Relaxed structures from a DFT study of Gd on Ge's site in GeSi (F-43m)

They can include metastable forms and reference structures, such as a clean host or a free molecule. Learned potentials proposed many of the starting structures, and made any amorphous part.

A periodic cell (GdGe63Si64, atomic moments summing to 0.5 μB), relaxed in r2SCAN:
128
Lattice="-11.0936 0 11.0936 0 11.0936 11.0936 -11.0936 11.0936 0" pbc="T T T"
Ge -8.243 8.261 0.047
Ge -11.085 13.799 2.721
Ge -5.57 2.786 2.784
Ge -2.772 5.532 2.772
Ge -8.329 5.569 2.78
Ge -11.141 8.341 2.803
Ge -5.544 8.312 2.774
Ge -2.899 0.061 2.898
Si -4.168 4.165 4.166
Si -6.939 6.949 4.171
Si -9.71 9.729 4.157
Si -12.485 12.501 4.184
Ge -8.322 2.787 5.54
Ge -2.775 8.311 5.542
Ge -8.323 13.857 5.546
Ge -11.096 16.589 5.511
Ge -2.784 2.788 5.567
Ge -11.1 5.537 5.563
Ge -5.551 5.55 5.551
Ge -13.87 8.308 5.564
Ge -8.334 8.331 5.55
Ge -16.668 11.088 5.578
Ge -11.106 11.091 5.558
Ge -5.551 11.09 5.55
Si -6.938 4.169 6.939
Si -9.712 6.935 6.937
Si -4.172 6.949 6.938
Si -12.487 9.704 6.947
Si -6.943 9.714 6.938
Si -15.262 12.481 6.939
Si -9.714 12.482 6.937
Si -12.486 15.266 6.947
Ge -0.051 8.268 8.247
Ge -8.311 0.145 8.312
Ge -5.537 2.791 8.324
Ge -8.328 5.546 8.327
Ge -2.779 5.57 8.329
Ge -16.638 8.317 8.33
Ge -11.099 8.312 8.329
Ge -5.556 8.33 8.331
Ge -13.874 11.094 8.325
Ge -8.329 11.096 8.328
Ge -11.104 13.864 8.325
Ge -5.545 13.857 8.324
Ge -8.326 16.625 8.326
Si -9.709 4.15 9.707
Si -12.483 6.923 9.715
Si -6.939 6.934 9.711
Si -15.249 9.703 9.713
Si -9.712 9.703 9.711
Si -4.163 9.727 9.705
Si -12.486 12.479 9.713
Si -6.938 12.482 9.713
Si -9.713 15.245 9.712
Si -15.249 15.27 9.717
Si -18.004 12.535 9.753
Si -12.493 18.042 9.751
Gd -10.792 21.278 10.817
Ge -11.099 5.528 11.098
Ge -5.563 5.538 11.1
Ge -13.867 8.311 11.1
Ge -8.329 8.312 11.099
Ge -2.808 8.34 11.136
Ge -16.634 11.093 11.093
Ge -11.096 11.091 11.097
Ge -5.558 11.091 11.105
Ge -2.719 13.795 11.085
Ge -19.438 13.866 11.135
Ge -13.873 13.864 11.096
Ge -8.325 13.864 11.103
Ge -11.101 16.628 11.1
Ge -5.507 16.585 11.098
Si -20.88 12.387 12.356
Si -12.483 4.134 12.481
Si -15.253 6.921 12.48
Si -9.716 6.923 12.482
Si -18.021 9.741 12.508
Si -12.482 9.706 12.483
Si -6.946 9.703 12.486
Si -15.26 12.485 12.49
Si -9.713 12.479 12.487
Si -4.185 12.502 12.485
Si -12.491 15.248 12.491
Si -18.04 15.256 12.492
Si -6.948 15.266 12.486
Si -15.278 18.007 12.49
Si -9.751 18.041 12.491
Si -12.693 20.819 12.685
Ge -11.1 8.311 13.867
Ge -5.564 8.308 13.872
Ge -19.443 11.145 13.853
Ge -13.867 11.093 13.867
Ge -8.325 11.092 13.874
Ge -16.65 13.867 13.875
Ge -11.097 13.864 13.874
Ge -19.429 16.63 13.877
Ge -13.875 16.636 13.875
Si -9.713 9.703 15.249
Si -20.813 15.199 15.217
Si -12.479 6.92 15.253
Si -15.256 9.71 15.255
Si -18.029 12.471 15.26
Si -12.49 12.485 15.26
Si -6.939 12.478 15.264
Si -15.262 15.252 15.263
Si -9.716 15.267 15.252
Si -18.041 18.02 15.259
Si -12.489 18.006 15.276
Si -15.311 20.775 15.312
Ge -8.331 8.318 16.641
Ge -11.095 11.091 16.635
Ge -13.875 13.867 16.651
Ge -16.65 16.636 16.651
Si -12.513 9.743 18.019
Si -15.26 12.47 18.029
Si -9.754 12.533 18.006
Si -18.033 15.243 18.034
Si -12.488 15.251 18.041
Si -20.804 17.977 17.986
Si -15.257 18.018 18.041
Si -18.064 20.807 18.065
Ge -13.855 11.144 19.444
Ge -11.138 13.857 19.445
Ge -13.874 16.627 19.428
Si -20.067 20.149 20.064
Si -15.214 15.197 20.814
Si -17.979 17.971 20.803
Si -12.354 12.37 20.892

A periodic cell (GdGe63Si64, atomic moments summing to 0.5 μB), relaxed in r2SCAN:
128
Lattice="-11.0936 0 11.0936 0 11.0936 11.0936 -11.0936 11.0936 0" pbc="T T T"
Ge -2.762 0.171 2.768
Ge -5.556 2.787 2.771
Ge -8.314 5.565 2.769
Ge -11.057 8.255 2.856
Si -4.146 4.16 4.152
Si -6.916 6.942 4.156
Si -9.673 9.729 4.166
Si -12.42 12.539 4.189
Ge -8.303 2.774 5.529
Ge -5.534 5.539 5.539
Ge -5.54 11.082 5.549
Ge -13.847 8.304 5.551
Ge -8.318 8.298 5.553
Ge -11.087 11.082 5.553
Ge -13.857 13.878 5.56
Si -6.92 4.155 6.926
Si -9.701 6.905 6.938
Si -4.15 6.94 6.921
Si -12.467 9.694 6.941
Si -6.927 9.695 6.933
Si -15.24 12.466 6.922
Si -9.692 12.477 6.927
Si -12.466 15.265 6.942
Ge -8.186 0.065 8.191
Ge -8.316 5.516 8.325
Ge -2.763 5.564 8.32
Ge -16.625 8.305 8.32
Ge -11.08 8.299 8.321
Ge -5.545 8.297 8.323
Ge -13.855 11.084 8.316
Ge -8.312 11.084 8.318
Ge -16.614 13.867 8.307
Ge -11.086 13.856 8.314
Si -9.703 4.122 9.71
Si -12.468 6.915 9.705
Si -6.93 6.906 9.708
Si -15.239 9.698 9.702
Si -9.695 9.694 9.702
Si -4.162 9.728 9.68
Si -17.998 12.495 9.706
Si -12.468 12.471 9.703
Si -6.923 12.478 9.697
Si -15.235 15.25 9.699
Si -9.695 15.242 9.7
Si -12.434 18.036 9.701
Ge -11.085 5.521 11.09
Ge -19.387 8.338 11.053
Ge -13.853 8.306 11.086
Ge -8.314 8.298 11.088
Ge -2.849 8.253 11.062
Ge -16.629 11.083 11.085
Ge -11.083 11.079 11.089
Ge -5.548 11.084 11.092
Ge -19.467 13.783 11.109
Ge -13.86 13.851 11.087
Ge -8.31 13.856 11.091
Ge -16.679 16.564 11.088
Ge -11.086 16.62 11.092
Gd -11.386 21.253 11.39
Si -20.926 12.362 12.4
Si -4.185 12.539 12.428
Si -9.697 18.037 12.442
Si -12.475 4.141 12.48
Si -15.244 6.928 12.475
Si -9.7 6.914 12.474
Si -18.027 9.72 12.484
Si -12.468 9.694 12.476
Si -6.933 9.694 12.473
Si -15.245 12.469 12.478
Si -9.697 12.47 12.474
Si -18.065 15.183 12.472
Si -12.473 15.234 12.478
Si -6.938 15.266 12.47
Si -15.302 17.948 12.475
Si -13.242 20.149 13.247
Ge -19.422 11.138 13.842
Ge -22.133 13.86 13.841
Ge -13.852 5.541 13.859
Ge -16.63 8.322 13.854
Ge -11.079 8.306 13.862
Ge -13.855 11.08 13.862
Ge -8.309 11.084 13.861
Ge -16.639 13.845 13.867
Ge -11.08 13.852 13.864
Ge -19.398 16.623 13.854
Ge -13.861 16.611 13.868
Ge -16.636 19.396 13.852
Si -12.469 6.929 15.25
Si -9.695 9.699 15.247
Si -12.471 12.47 15.25
Si -6.917 12.467 15.247
Si -20.786 15.255 15.244
Si -9.694 15.251 15.241
Si -18.021 18.016 15.245
Si -15.178 20.79 15.184
Si -15.246 9.703 15.251
Si -18.017 12.461 15.257
Si -15.246 15.23 15.254
Si -12.469 17.951 15.308
Ge -13.848 8.323 16.636
Ge -11.08 11.084 16.635
Ge -13.859 13.844 16.646
Ge -19.402 13.861 16.629
Ge -22.176 16.629 16.631
Ge -16.629 16.631 16.633
Ge -19.404 19.4 16.633
Ge -16.587 22.163 16.593
Ge -11.082 16.566 16.685
Si -12.477 9.72 18.032
Si -15.247 12.459 18.026
Si -9.703 12.496 18.006
Si -18.013 15.243 18.019
Si -20.786 18.003 18.013
Si -15.241 18.015 18.026
Si -17.958 20.778 17.966
Si -12.464 15.185 18.07
Ge -13.832 11.135 19.434
Ge -16.623 13.86 19.407
Ge -19.402 16.626 19.408
Ge -13.848 16.623 19.404
Ge -22.139 19.428 19.389
Ge -11.103 13.786 19.476
Si -20.591 20.825 20.592
Si -15.239 15.254 20.792
Si -18.011 18.005 20.793
Si -12.391 12.363 20.936
Ge -13.836 13.859 22.139
Ge -16.626 16.63 22.181

A periodic cell (GdGe26Si27, atomic moments summing to 0.5 μB), relaxed in r2SCAN:
54
Lattice="-8.3202 0 8.3202 0 8.3202 8.3202 -8.3202 8.3202 0" pbc="T T T"
Ge -8.182 5.533 2.72
Si -4.125 4.165 4.103
Si -6.89 6.99 4.124
Si -9.661 9.692 4.116
Ge -2.764 2.748 5.488
Ge -5.516 5.543 5.492
Ge -8.31 8.306 5.531
Si -9.647 12.456 6.844
Si -6.916 4.184 6.884
Si -9.706 6.928 6.912
Si -4.152 6.992 6.863
Si -12.477 9.717 6.906
Si -6.917 9.717 6.895
Ge -2.707 5.579 8.157
Ge -5.469 2.852 8.277
Ge -8.314 5.529 8.288
Ge -11.094 8.316 8.29
Ge -5.553 8.307 8.289
Ge -8.313 11.079 8.289
Gd -9.003 16.424 9.107
Si -4.137 9.696 9.639
Si -15.164 9.764 9.579
Si -6.867 12.453 9.626
Si -9.7 4.132 9.668
Si -12.485 6.924 9.663
Si -6.936 6.927 9.68
Si -9.695 9.695 9.674
Si -12.41 12.563 9.694
Si -10.461 14.377 10.444
Ge -11.065 5.554 11.042
Ge -13.844 8.367 11.024
Ge -16.584 11.069 11.03
Ge -5.548 5.562 11.092
Ge -8.308 8.317 11.07
Ge -11.081 11.075 11.054
Ge -5.512 11.068 11.064
Ge -11.229 16.612 11.207
Si -9.719 12.536 12.41
Si -9.689 6.931 12.459
Si -12.476 9.711 12.45
Si -6.934 9.724 12.46
Si -15.262 12.488 12.451
Si -12.647 15.29 12.623
Ge -11.05 8.372 13.822
Ge -13.854 11.104 13.828
Ge -8.323 11.136 13.803
Ge -11.118 13.881 13.845
Ge -16.581 13.9 13.858
Ge -5.717 8.339 14.011
Si -9.584 9.689 15.195
Si -12.468 12.479 15.239
Si -15.47 15.353 15.45
Ge -11.044 11.052 16.55
Ge -13.881 13.892 16.551

A periodic cell (GdGe63Si64, atomic moments summing to 0.5 μB), relaxed in r2SCAN:
128
Lattice="-11.0936 0 11.0936 0 11.0936 11.0936 -11.0936 11.0936 0" pbc="T T T"
Ge -5.555 5.551 0.009
Gd -11.573 10.881 0.785
Ge -5.552 2.776 2.782
Ge -8.329 5.546 2.788
Ge -11.042 8.262 2.827
Ge -2.863 0.05 2.853
Si -4.162 4.174 4.155
Si -6.932 6.941 4.158
Si -9.699 9.755 4.163
Si -12.443 12.503 4.162
Ge -2.777 2.779 5.537
Ge -8.326 8.324 5.538
Ge -8.326 2.767 5.557
Ge -11.1 5.52 5.58
Ge -5.551 5.548 5.551
Ge -0.005 5.559 5.561
Ge -13.871 8.318 5.567
Ge -16.7 11.093 5.611
Ge -11.099 11.098 5.568
Ge -5.55 11.098 5.553
Ge -8.324 13.876 5.557
Si -6.937 4.163 6.934
Si -9.715 6.945 6.93
Si -4.163 6.942 6.932
Si -6.946 9.719 6.933
Si -15.252 12.482 6.93
Si -9.711 12.496 6.947
Si -12.486 15.258 6.933
Si -12.488 9.712 6.951
Ge -11.102 2.77 8.334
Ge -5.539 2.775 8.312
Ge -13.875 5.547 8.334
Ge -2.785 5.544 8.319
Ge -8.32 5.563 8.311
Ge -16.654 8.325 8.335
Ge -11.097 8.32 8.329
Ge -5.559 8.321 8.315
Ge -13.876 11.097 8.331
Ge -8.33 11.097 8.331
Ge -11.104 13.876 8.331
Ge -5.554 13.875 8.324
Ge -8.329 16.66 8.329
Ge -19.492 11.082 8.407
Si -9.709 4.181 9.691
Si -12.486 6.939 9.716
Si -6.937 6.941 9.713
Si -15.265 9.713 9.718
Si -9.717 9.714 9.718
Si -4.189 9.76 9.671
Si -18.022 12.488 9.696
Si -12.486 12.485 9.715
Si -6.946 12.497 9.712
Si -15.262 15.257 9.713
Si -9.712 15.267 9.712
Si -12.451 18.02 9.673
Ge -2.82 8.294 10.985
Ge -8.237 2.867 11.053
Ge -11.095 5.547 11.096
Ge -5.549 5.551 11.097
Ge -13.874 8.323 11.1
Ge -8.329 8.319 11.099
Ge -16.651 11.1 11.102
Ge -11.104 11.095 11.106
Ge -5.571 11.097 11.1
Ge -13.876 13.866 11.1
Ge -8.332 13.875 11.104
Ge -11.108 16.636 11.104
Si -4.175 12.512 12.446
Si -20.653 12.61 12.44
Si -12.487 4.155 12.471
Si -15.261 6.939 12.487
Si -9.716 6.939 12.489
Si -18.043 9.709 12.478
Si -12.489 9.709 12.492
Si -6.953 9.713 12.49
Si -15.262 12.485 12.49
Si -9.714 12.486 12.489
Si -12.488 15.248 12.49
Si -18.006 15.294 12.502
Si -6.94 15.261 12.488
Si -15.266 18.032 12.473
Si -9.686 18.022 12.454
Si -13.219 20.068 13.161
Ge -22.142 13.884 13.845
Ge -13.863 5.55 13.863
Ge -8.329 5.557 13.883
Ge -16.645 8.333 13.867
Ge -11.098 8.324 13.879
Ge -5.564 8.323 13.872
Ge -19.395 11.139 13.859
Ge -13.871 11.1 13.877
Ge -8.331 11.098 13.881
Ge -16.646 13.871 13.877
Ge -11.1 13.865 13.88
Ge -13.874 16.637 13.869
Si -12.488 6.939 15.261
Si -15.259 9.713 15.261
Si -9.717 9.715 15.27
Si -18.022 12.49 15.278
Si -12.486 12.485 15.27
Si -6.939 12.482 15.266
Si -20.807 15.27 15.277
Si -15.263 15.261 15.265
Si -9.714 15.252 15.269
Si -18.041 18.041 15.271
Si -12.482 17.995 15.296
Si -15.318 20.797 15.322
Ge -13.866 8.332 16.648
Ge -8.328 8.332 16.661
Ge -11.102 11.096 16.661
Ge -13.874 13.874 16.651
Ge -16.648 16.65 16.651
Si -15.271 12.49 18.023
Si -9.711 12.482 18.049
Si -18.037 15.27 18.041
Si -20.814 18.045 18.038
Si -15.264 18.034 18.046
Si -12.488 9.712 18.051
Si -12.487 15.245 18.055
Si -18.088 20.815 18.098
Ge -13.866 11.143 19.406
Ge -22.153 19.451 19.44
Si -12.421 12.443 20.808
Si -15.269 15.264 20.812
Si -18.03 18.033 20.819
Si -20.931 20.886 20.947
Ge -13.849 13.861 22.137
Ge -19.432 19.438 22.153

A periodic cell (GdGe26Si27, charge +1), relaxed in HSE06:
54
Lattice="-8.3202 0 8.3202 0 8.3202 8.3202 -8.3202 8.3202 0" pbc="T T T"
Ge -2.765 0.376 2.735
Ge -5.589 2.918 2.743
Ge -8.363 5.525 2.927
Si -4.161 4.252 4.144
Si -6.925 7.007 4.168
Si -9.638 9.862 4.232
Ge -5.289 0.096 5.277
Ge -2.758 2.92 5.572
Ge -11.037 5.498 5.571
Ge -5.572 5.568 5.553
Ge -8.334 8.348 5.558
Si -6.934 4.143 6.921
Si -9.695 6.943 6.935
Si -4.183 7.004 6.906
Si -12.412 9.742 6.892
Si -6.946 9.758 6.924
Si -9.663 12.602 6.99
Ge -5.65 2.625 8.266
Ge -11.03 2.772 8.264
Ge -8.317 5.531 8.304
Ge -2.947 5.516 8.35
Ge -13.84 5.609 8.277
Ge -11.08 8.331 8.302
Ge -5.578 8.346 8.308
Ge -8.337 11.12 8.322
Gd -8.51 15.524 8.469
Si -15.454 9.537 9.542
Si -4.26 9.862 9.613
Si -9.717 4.186 9.701
Si -6.947 6.944 9.679
Si -12.491 6.999 9.708
Si -9.714 9.726 9.701
Si -12.601 12.323 9.668
Si -7.005 12.6 9.652
Si -10.429 14.863 10.413
Ge -8.28 2.77 11.01
Ge -5.582 5.497 11.017
Ge -13.916 8.406 11.045
Ge -11.087 5.602 11.071
Ge -8.315 8.331 11.068
Ge -11.108 11.082 11.097
Si -12.267 15.102 12.25
Si -6.907 9.74 12.403
Si -9.725 6.999 12.476
Si -12.49 9.699 12.475
Si -15.256 12.468 12.453
Si -9.681 12.334 12.582
Ge -8.288 5.608 13.82
Ge -13.867 11.105 13.848
Ge -11.059 8.408 13.903
Ge -8.282 10.956 13.951
Si -14.903 15.295 14.887
Si -12.478 12.471 15.24
Si -9.559 9.553 15.434

A periodic cell (GdGe26Si27, net moment 1 μB), relaxed in HSE06:
54
Lattice="-8.3202 0 8.3202 0 8.3202 8.3202 -8.3202 8.3202 0" pbc="T T T"
Ge -2.692 0.264 2.676
Ge -5.564 2.864 2.746
Ge -8.315 5.489 2.889
Si -4.154 4.233 4.134
Si -6.921 6.999 4.151
Si -9.641 9.831 4.182
Ge -5.341 0.043 5.328
Ge -2.761 2.867 5.542
Ge -11.059 5.533 5.547
Ge -5.563 5.561 5.542
Ge -8.329 8.348 5.541
Si -6.935 4.153 6.921
Si -9.7 6.952 6.926
Si -4.17 6.997 6.899
Si -12.448 9.735 6.884
Si -6.929 9.749 6.912
Si -9.66 12.555 6.935
Ge -5.634 2.656 8.281
Ge -8.316 5.548 8.303
Ge -2.898 5.488 8.289
Ge -13.855 5.611 8.265
Ge -11.092 8.34 8.295
Ge -5.558 8.345 8.309
Ge -8.327 11.109 8.31
Gd -8.616 15.631 8.602
Si -15.447 9.589 9.559
Si -4.205 9.827 9.627
Si -6.959 12.557 9.648
Si -9.717 4.19 9.697
Si -12.499 6.996 9.699
Si -6.938 6.951 9.686
Si -9.71 9.723 9.696
Si -12.581 12.368 9.666
Si -10.501 14.64 10.478
Ge -8.27 2.797 11.031
Ge -5.552 5.534 11.041
Ge -13.912 8.416 11.04
Ge -11.087 5.608 11.068
Ge -8.309 8.339 11.077
Ge -11.1 11.094 11.087
Si -12.28 15.187 12.268
Si -6.903 9.733 12.439
Si -15.254 12.505 12.446
Si -9.719 6.997 12.48
Si -12.488 9.717 12.471
Si -9.684 12.368 12.572
Ge -8.282 5.608 13.829
Ge -13.865 11.129 13.843
Ge -11.058 8.417 13.896
Ge -8.298 10.978 13.943
Si -15.028 15.344 15
Si -12.472 12.503 15.239
Si -9.579 9.59 15.432
Ge -11.052 11.114 16.573

A periodic cell (GdGe26Si27, charge -1), relaxed in HSE06:
54
Lattice="-8.3202 0 8.3202 0 8.3202 8.3202 -8.3202 8.3202 0" pbc="T T T"
Ge -2.685 0.137 2.693
Ge -5.532 2.832 2.751
Ge -8.26 5.493 2.828
Si -4.136 4.227 4.133
Si -6.904 6.999 4.132
Si -9.646 9.794 4.15
Ge -5.431 0.038 5.436
Ge -2.75 2.831 5.525
Ge -11.069 5.565 5.532
Ge -5.541 5.572 5.536
Ge -8.311 8.348 5.532
Ge -8.313 2.717 5.601
Si -6.919 4.175 6.922
Si -9.693 6.96 6.923
Si -4.135 6.996 6.899
Si -6.904 9.745 6.907
Si -12.463 9.755 6.902
Si -9.631 12.531 6.883
Ge -2.803 5.503 8.243
Ge -13.845 5.618 8.241
Ge -11.056 2.803 8.26
Ge -8.303 5.564 8.308
Ge -5.53 8.345 8.313
Ge -11.086 8.352 8.293
Ge -13.903 11.048 8.316
Ge -8.302 11.111 8.302
Gd -8.737 15.79 8.775
Si -15.406 9.659 9.568
Si -6.897 12.536 9.639
Si -9.704 4.195 9.7
Si -12.494 6.998 9.691
Si -6.916 6.958 9.698
Si -9.689 9.722 9.692
Si -4.152 9.789 9.654
Si -12.501 12.446 9.684
Si -10.578 14.409 10.568
Ge -13.895 8.431 11.036
Ge -8.261 2.808 11.052
Ge -11.074 5.618 11.067
Ge -5.515 5.566 11.071
Ge -8.29 8.35 11.087
Ge -11.08 11.087 11.085
Si -15.241 12.525 12.435
Si -12.364 15.282 12.373
Si -9.697 6.996 12.487
Si -12.473 9.721 12.473
Si -6.902 9.753 12.468
Si -9.686 12.431 12.526
Ge -8.244 5.609 13.825
Ge -13.846 11.145 13.84
Ge -11.037 8.428 13.895
Si -15.169 15.394 15.144
Si -12.449 12.523 15.244
Si -9.571 9.642 15.418

A periodic cell (GdGe26Si27, charge +1), relaxed in DD-RSH-CAM:
54
Lattice="-8.3202 0 8.3202 0 8.3202 8.3202 -8.3202 8.3202 0" pbc="T T T"
Ge -2.763 0.379 2.733
Ge -5.591 2.921 2.742
Ge -8.362 5.523 2.931
Si -4.161 4.252 4.144
Si -6.923 7.01 4.165
Si -9.635 9.866 4.233
Ge -5.28 0.103 5.269
Ge -2.756 2.924 5.574
Ge -11.038 5.498 5.571
Ge -5.572 5.569 5.553
Ge -8.334 8.347 5.557
Si -6.933 4.143 6.921
Si -9.695 6.943 6.935
Si -4.179 7.006 6.903
Si -12.412 9.744 6.893
Si -6.945 9.758 6.923
Si -9.662 12.607 6.992
Ge -5.658 2.617 8.267
Ge -11.025 2.769 8.26
Ge -8.317 5.529 8.304
Ge -2.951 5.514 8.349
Ge -13.842 5.614 8.277
Ge -11.081 8.332 8.303
Ge -5.577 8.345 8.307
Ge -8.337 11.12 8.323
Gd -8.514 15.5 8.472
Si -15.471 9.525 9.527
Si -4.26 9.866 9.611
Si -9.718 4.184 9.702
Si -6.948 6.945 9.68
Si -12.493 7.002 9.71
Si -9.715 9.727 9.702
Si -12.607 12.318 9.666
Si -7.008 12.605 9.651
Si -10.434 14.853 10.418
Ge -8.275 2.766 11.004
Ge -5.582 5.497 11.018
Ge -13.923 8.415 11.037
Ge -11.086 5.603 11.071
Ge -8.316 8.331 11.069
Ge -11.109 11.085 11.098
Si -12.265 15.108 12.249
Si -6.908 9.742 12.403
Si -9.727 7.002 12.478
Si -12.489 9.696 12.474
Si -15.257 12.469 12.453
Si -9.679 12.331 12.587
Ge -8.287 5.612 13.822
Ge -13.866 11.104 13.847
Ge -11.052 8.417 13.91
Ge -8.282 10.948 13.959
Si -14.898 15.303 14.881
Si -12.479 12.471 15.242
Si -9.545 9.541 15.451

A periodic cell (GdGe26Si27, net moment 1 μB), relaxed in DD-RSH-CAM:
54
Lattice="-8.3202 0 8.3202 0 8.3202 8.3202 -8.3202 8.3202 0" pbc="T T T"
Ge -2.684 0.266 2.669
Ge -5.567 2.867 2.744
Ge -8.314 5.487 2.894
Si -4.154 4.233 4.134
Si -6.918 7.003 4.147
Si -9.638 9.834 4.183
Ge -5.332 0.051 5.32
Ge -2.759 2.87 5.544
Ge -11.061 5.534 5.548
Ge -5.562 5.563 5.541
Ge -8.329 8.347 5.541
Si -6.934 4.153 6.92
Si -9.7 6.952 6.927
Si -4.167 7 6.896
Si -12.448 9.739 6.886
Si -6.928 9.749 6.911
Si -9.656 12.56 6.938
Ge -5.641 2.649 8.284
Ge -8.316 5.546 8.303
Ge -2.902 5.486 8.288
Ge -13.857 5.616 8.265
Ge -11.093 8.341 8.296
Ge -5.558 8.344 8.309
Ge -8.327 11.108 8.31
Gd -8.617 15.6 8.603
Si -15.465 9.577 9.544
Si -4.205 9.829 9.625
Si -6.962 12.563 9.646
Si -9.717 4.189 9.697
Si -12.502 6.999 9.701
Si -6.938 6.951 9.686
Si -9.711 9.723 9.697
Si -12.586 12.365 9.666
Si -10.507 14.627 10.484
Ge -8.266 2.793 11.025
Ge -5.552 5.534 11.044
Ge -13.918 8.426 11.033
Ge -11.086 5.609 11.068
Ge -8.31 8.339 11.077
Ge -11.101 11.096 11.088
Si -12.277 15.191 12.265
Si -6.905 9.737 12.438
Si -15.257 12.506 12.446
Si -9.721 7.001 12.483
Si -12.487 9.716 12.471
Si -9.684 12.365 12.578
Ge -8.282 5.613 13.83
Ge -13.864 11.129 13.842
Ge -11.052 8.426 13.903
Ge -8.301 10.972 13.95
Si -15.021 15.352 14.993
Si -12.474 12.503 15.241
Si -9.564 9.577 15.45
Ge -11.047 11.111 16.569

A periodic cell (GdGe26Si27, charge -1), relaxed in DD-RSH-CAM:
54
Lattice="-8.3202 0 8.3202 0 8.3202 8.3202 -8.3202 8.3202 0" pbc="T T T"
Ge -2.675 0.136 2.683
Ge -5.534 2.834 2.749
Ge -8.261 5.49 2.832
Si -4.135 4.228 4.132
Si -6.902 7.003 4.128
Si -9.645 9.795 4.15
Ge -5.425 0.046 5.43
Ge -2.749 2.833 5.526
Ge -11.073 5.565 5.533
Ge -5.541 5.574 5.535
Ge -8.311 8.347 5.533
Ge -8.316 2.713 5.607
Si -6.918 4.175 6.921
Si -9.694 6.959 6.923
Si -4.132 7 6.897
Si -6.902 9.746 6.906
Si -12.462 9.759 6.904
Si -9.627 12.535 6.883
Ge -2.805 5.501 8.243
Ge -13.851 5.626 8.237
Ge -11.051 2.798 8.255
Ge -8.304 5.562 8.309
Ge -5.53 8.344 8.313
Ge -11.087 8.351 8.293
Ge -13.909 11.044 8.318
Ge -8.302 11.11 8.303
Gd -8.733 15.762 8.774
Si -15.421 9.649 9.552
Si -6.898 12.541 9.636
Si -9.705 4.192 9.7
Si -12.498 7 9.692
Si -6.916 6.957 9.699
Si -9.69 9.721 9.692
Si -4.151 9.791 9.653
Si -12.504 12.443 9.686
Si -10.585 14.398 10.574
Ge -8.258 2.803 11.047
Ge -13.901 8.439 11.028
Ge -11.074 5.62 11.067
Ge -5.514 5.566 11.074
Ge -8.29 8.349 11.089
Ge -11.081 11.083 11.086
Si -15.245 12.526 12.435
Si -12.36 15.287 12.37
Si -9.699 6.999 12.491
Si -12.474 9.719 12.475
Si -6.905 9.757 12.467
Si -9.689 12.428 12.531
Ge -8.241 5.616 13.829
Ge -13.846 11.148 13.839
Ge -11.03 8.437 13.902
Si -15.167 15.411 15.141
Si -12.45 12.524 15.249
Si -9.555 9.63 15.434
